BaRh2Ga3 (P6/mmm)

BaRh2Ga3 was modelled from BaRh2Zn3 (P6/mmm) by replacing Zn by Ga.

r2SCAN: meta-GGA DFT (our DFT code), gave the structure
HSE06: hybrid DFT (our DFT code), relaxed for itself
PBEsol: plane-wave DFT (our DFT code), relaxed for itself
SevenNet-0: machine-learned potential, relaxed for itself

Computing times, on virtual CPUs of a shared AMD EPYC server
Method | k-points | One run
r2SCAN (our DFT code) | 8×8×10 | 50 s on 1 CPU
r2SCAN (GPAW) | 8×8×10 | not given
PBEsol (our DFT code) | 8×8×10 | 39 s on 1 CPU
MVS (VASP) | 8×8×10 | not given
r2SCAN+SOC (our DFT code) | 8×8×10 | 59 s on 2 CPUs
HSE06 (our DFT code) | 7×7×8 | 54 s on 6 CPUs
SevenNet-0 | n/a | under 1 s on 1 CPU
One run is the wall time to compute the 6-atom cell from scratch, at fixed geometry with those k-points, plus any analysis of its bands, orbitals and charges, which differs between methods.

A machine-learned potential finds that this structure, once disturbed, distorts and gains at least 15 meV per atom. HSE06 tends to make a metal's bands too wide and its moments too large, so a GGA is often nearer to measurement. The density of states is a broadened average over interpolated bands, and can be 20% or more from the value at the Fermi level itself.

The crystal is hexagonal (P6/mmm). Its primitive cell in extended XYZ format, in Å:
6
Lattice="5.9551 0 0 -2.9776 5.1573 0 0 0 3.7912" pbc="T T T"
Ga 2.978 0 1.896
Ga 1.489 2.579 1.896
Ga -1.489 2.579 1.896
Rh 0 3.438 0
Rh 2.978 1.719 0
Ba 0 0 0

Formation energy (eV/atom): r2SCAN gives −0.554, HSE06 gives −0.651, PBEsol gives −0.527, SevenNet-0 gives −0.632
Volume per atom (Å³): r2SCAN gives 19.41, HSE06 gives 19.33, PBEsol gives 18.89, SevenNet-0 gives 19.77
Bulk modulus (GPa): PBEsol gives 98, SevenNet-0 gives 87
Density of states at E_F (states/eV per atom): r2SCAN gives 0.69, HSE06 gives 0.50, PBEsol gives 0.72
Highest phonon at Γ (cm⁻¹): PBEsol gives 219, SevenNet-0 gives 209

It has no band gap in r2SCAN. It has none in HSE06 either.

At 0 K, PBEsol finds no imaginary vibration at the zone centre, though HSE06 finds it unstable, with imaginary vibration at the zone centre (down to 59i cm⁻¹).